Crystal record: ScPb2SbS6 (Fm-3m)

This crystal was modelled from ScPb2AsS6 (Fm-3m; itself made from ScPb2TaO6 by substitution) by replacing As by Sb.

How was it computed?
PBEsol: plane-wave DFT (GPAW), gave the structure
PET-OMAD-S: machine-learned potential, relaxed for itself

Computing times, on virtual CPUs of a shared server
Method | k-points | One run
PBEsol (GPAW) | 6×6×6 | 2.5 min on 2 CPUs
PET-OMAD-S | n/a | under 1 s on 1 CPU
One run is the wall time to compute the 10-atom cell from scratch, at fixed geometry with those k-points, plus any analysis of its bands, orbitals and charges, which differs between methods.

A machine-learned potential finds that this structure, once disturbed, distorts and gains at least 221 meV per atom. The density of states is a broadened average over interpolated bands, and can be 20% or more from the value at the Fermi level itself. The formation energy's elemental references include the S8 molecule.

Where are the atoms?
The crystal is cubic (Fm-3m). Its primitive cell in extended XYZ format, in Å:
10
Lattice="0 4.882 4.882 4.882 0 4.882 4.882 4.882 0" pbc="T T T"
S 4.882 4.882 2.449
S 4.882 4.882 7.315
S 4.882 7.315 4.882
S 4.882 2.449 4.882
S 7.315 4.882 4.882
S 2.449 4.882 4.882
Sc 0 0 0
Sb 4.882 4.882 4.882
Pb 2.441 2.441 2.441
Pb 7.323 7.323 7.323

What does the calculation predict?
Property | PBEsol | PET-OMAD-S
Formation energy (eV/atom) | −0.433 | −0.438
Volume per atom (Å³) | 23.27 | 23.38
Density of states at E_F (states/eV per atom) | 0.35 | n/a

It has no band gap in PBEsol, and the states at the Fermi level are mainly S p.

What is known of its stability?
At 0 K, PET-OMAD-S finds it unstable, with imaginary vibration at the zone centre (down to 169i cm⁻¹).